Relaxed structures: La6Al7

Films of La6Al7 with (10-11) faces were cut to different thicknesses. Each has the bulk's composition, and bare surfaces. The in-plane lattice was held at the bulk's, and all atoms relaxed.

La6Al7 (R-3m), relaxed in r2SCAN+rVV10:
{"group": "R-3m", "cell": {"a": 5.84, "c": 32.921}, "sites": [["Al", "3a", 0, 0, 0], ["Al", "18h", 0.0044, 0.5022, 0.4031], ["La", "6c", 0, 0, 0.1647], ["La", "6c", 0, 0, 0.3535], ["La", "6c", 0, 0, 0.4468]]}

The (10-11) surface of La6Al7 (R-3m), 5.0 Å film, relaxed in r2SCAN:
13
Lattice="5.8614 0 0 -2.9307 11.1481 0 0 0 17.4318" pbc="T T F"
La 2.931 6.68 6.427
Al 0 8.312 6.737
La 2.931 10.096 6.93
La 0 5.027 7.989
Al 1.389 1.663 8.475
Al 4.473 1.663 8.475
Al 0 10.373 8.716
Al -1.542 7.935 8.957
Al 1.542 7.935 8.957
La 2.931 4.572 9.443
La 2.931 10.651 10.502
Al 2.931 1.286 10.695
La 0 2.918 11.005

The (10-11) surface of La6Al7 (R-3m), 5.0 Å film, relaxed in PBEsol:
13
Lattice="5.793 0 0 -2.8965 10.9855 0 0 0 17.4318" pbc="T T F"
La 2.897 6.546 6.506
Al 0 8.153 6.773
La 2.897 9.912 6.976
La 0 4.956 7.996
Al 1.386 1.671 8.413
Al 4.407 1.671 8.413
Al 0 10.222 8.716
Al -1.511 7.787 9.019
Al 1.511 7.787 9.019
La 2.897 4.503 9.436
La 2.897 10.532 10.455
Al 2.897 1.306 10.658
La 0 2.913 10.926

The (10-11) surface of La6Al7 (R-3m), 5.0 Å film, relaxed in r2SCAN+rVV10:
13
Lattice="5.8387 0 0 -2.9194 11.1053 0 0 0 17.4318" pbc="T T F"
La 2.919 6.64 6.436
Al 0 8.273 6.741
La 2.919 10.056 6.929
La 0 5 7.988
Al 1.386 1.662 8.465
Al 4.453 1.662 8.465
Al 0 10.333 8.716
Al -1.533 7.9 8.967
Al 1.533 7.9 8.967
La 2.919 4.562 9.444
La 2.919 10.61 10.503
Al 2.919 1.288 10.691
La 0 2.922 10.996

The (10-11) surface of La6Al7 (R-3m), 9.9 Å film, relaxed in r2SCAN:
26
Lattice="5.8614 0 0 -2.9307 11.1481 0 0 0 22.3901" pbc="T T F"
La 2.931 6.815 6.526
Al 0 8.298 6.819
La 2.931 10.071 6.956
La 0 5.001 7.824
Al 1.504 1.682 8.283
Al 4.357 1.682 8.283
Al 0 10.376 8.679
Al -1.52 7.934 9.143
Al 1.52 7.934 9.143
La 2.931 4.573 9.363
La 2.931 10.791 10.481
Al 2.931 1.229 10.765
La 0 2.715 10.893
La 0 6.109 11.497
Al 2.931 7.595 11.625
La 0 9.181 11.909
La 2.931 4.25 13.028
Al 1.52 0.89 13.247
Al 4.341 0.89 13.247
Al 2.931 9.595 13.711
Al -1.504 7.141 14.107
Al 1.504 7.141 14.107
La 0 3.823 14.566
La 0 9.901 15.434
Al 0 0.526 15.571
La 2.931 2.009 15.864

The (10-11) surface of La6Al7 (R-3m), 9.9 Å film, relaxed in PBEsol:
26
Lattice="5.793 0 0 -2.8965 10.9855 0 0 0 22.3901" pbc="T T F"
La 2.897 6.659 6.609
Al 0 8.133 6.855
La 2.897 9.888 7.02
La 0 4.921 7.897
Al 1.477 1.677 8.283
Al 4.316 1.677 8.283
Al 0 10.218 8.705
Al -1.498 7.79 9.185
Al 1.498 7.79 9.185
La 2.897 4.514 9.416
La 2.897 10.63 10.48
Al 2.897 1.237 10.759
La 0 2.679 10.873
La 0 6.016 11.517
Al 2.897 7.457 11.631
La 0 9.05 11.91
La 2.897 4.181 12.974
Al 1.498 0.905 13.205
Al 4.295 0.905 13.205
Al 2.897 9.463 13.685
Al -1.477 7.018 14.107
Al 1.477 7.018 14.107
La 0 3.774 14.493
La 0 9.793 15.37
Al 0 0.562 15.535
La 2.897 2.035 15.781

The (10-11) surface of La6Al7 (R-3m), 9.9 Å film, relaxed in r2SCAN+rVV10:
26
Lattice="5.8387 0 0 -2.9194 11.1053 0 0 0 22.3901" pbc="T T F"
La 2.919 6.768 6.538
Al 0 8.258 6.823
La 2.919 10.027 6.959
La 0 4.969 7.839
Al 1.494 1.68 8.28
Al 4.345 1.68 8.28
Al 0 10.336 8.686
Al -1.513 7.898 9.149
Al 1.513 7.898 9.149
La 2.919 4.56 9.384
La 2.919 10.745 10.482
Al 2.919 1.23 10.763
La 0 2.708 10.893
La 0 6.081 11.497
Al 2.919 7.56 11.627
La 0 9.15 11.908
La 2.919 4.23 13.006
Al 1.513 0.892 13.242
Al 4.326 0.892 13.242
Al 2.919 9.559 13.704
Al -1.494 7.11 14.11
Al 1.494 7.11 14.11
La 0 3.821 14.551
La 0 9.867 15.431
Al 0 0.532 15.567
La 2.919 2.022 15.852

The (10-11) surface of La6Al7 (R-3m), 14.9 Å film, relaxed in r2SCAN:
39
Lattice="5.8614 0 0 -2.9307 11.1481 0 0 0 27.3485" pbc="T T F"
La 2.931 6.844 6.48
Al 0 8.275 6.802
La 2.931 10.036 6.933
La 0 4.978 7.819
Al 1.504 1.65 8.261
Al 4.358 1.65 8.261
Al 0 10.362 8.653
Al -1.516 7.923 9.129
Al 1.516 7.923 9.129
La 2.931 4.574 9.286
La 2.931 10.748 10.467
Al 2.931 1.214 10.722
La 0 2.727 10.844
La 0 6.139 11.454
Al 2.931 7.579 11.625
La 0 9.171 11.921
La 2.931 4.232 12.772
Al 1.49 0.882 13.17
Al 4.371 0.882 13.17
Al 2.931 9.598 13.674
Al -1.44 7.167 14.179
Al 1.44 7.167 14.179
La 0 3.817 14.576
La 0 10.025 15.428
Al 0 0.47 15.723
La 2.931 1.909 15.894
La 2.931 5.321 16.505
Al 0 6.835 16.626
La 2.931 8.449 16.882
La 0 3.475 18.063
Al 1.415 0.125 18.219
Al 4.447 0.125 18.219
Al 0 8.835 18.695
Al -1.427 6.399 19.087
Al 1.427 6.399 19.087
La 2.931 3.071 19.53
La 2.931 9.161 20.416
Al 0 10.922 20.547
La 0 1.205 20.869

The (10-11) surface of La6Al7 (R-3m), 14.9 Å film, relaxed in PBEsol:
39
Lattice="5.793 0 0 -2.8965 10.9855 0 0 0 27.3485" pbc="T T F"
La 2.897 6.701 6.583
Al 0 8.128 6.851
La 2.897 9.871 7.015
La 0 4.908 7.896
Al 1.472 1.656 8.288
Al 4.321 1.656 8.288
Al 0 10.213 8.704
Al -1.493 7.786 9.188
Al 1.493 7.786 9.188
La 2.897 4.514 9.362
La 2.897 10.599 10.497
Al 2.897 1.227 10.747
La 0 2.696 10.867
La 0 6.044 11.491
Al 2.897 7.446 11.648
La 0 9.037 11.941
La 2.897 4.165 12.794
Al 1.469 0.893 13.172
Al 4.324 0.893 13.172
Al 2.897 9.458 13.674
Al -1.427 7.038 14.177
Al 1.427 7.038 14.177
La 0 3.766 14.554
La 0 9.879 15.407
Al 0 0.485 15.701
La 2.897 1.888 15.858
La 2.897 5.235 16.481
Al 0 6.704 16.601
La 2.897 8.318 16.852
La 0 3.417 17.986
Al 1.404 0.146 18.161
Al 4.389 0.146 18.161
Al 0 8.704 18.645
Al -1.424 6.275 19.06
Al 1.424 6.275 19.06
La 2.897 3.023 19.453
La 2.897 9.046 20.333
Al 0 10.788 20.497
La 0 1.23 20.766

The (10-11) surface of La6Al7 (R-3m), 14.9 Å film, relaxed in r2SCAN+rVV10:
39
Lattice="5.8387 0 0 -2.9194 11.1053 0 0 0 27.3485" pbc="T T F"
La 2.919 6.799 6.501
Al 0 8.241 6.812
La 2.919 9.998 6.943
La 0 4.952 7.837
Al 1.494 1.652 8.265
Al 4.345 1.652 8.265
Al 0 10.324 8.668
Al -1.509 7.89 9.142
Al 1.509 7.89 9.142
La 2.919 4.561 9.314
La 2.919 10.707 10.476
Al 2.919 1.215 10.729
La 0 2.72 10.855
La 0 6.111 11.463
Al 2.919 7.545 11.631
La 0 9.139 11.927
La 2.919 4.213 12.779
Al 1.483 0.883 13.171
Al 4.355 0.883 13.171
Al 2.919 9.562 13.674
Al -1.436 7.134 14.177
Al 1.436 7.134 14.177
La 0 3.805 14.57
La 0 9.984 15.422
Al 0 0.473 15.717
La 2.919 1.907 15.886
La 2.919 5.298 16.493
Al 0 6.802 16.62
La 2.919 8.416 16.873
La 0 3.457 18.034
Al 1.411 0.128 18.206
Al 4.428 0.128 18.206
Al 0 8.799 18.681
Al -1.426 6.366 19.084
Al 1.426 6.366 19.084
La 2.919 3.066 19.511
La 2.919 9.125 20.405
Al 0 10.882 20.537
La 0 1.218 20.848
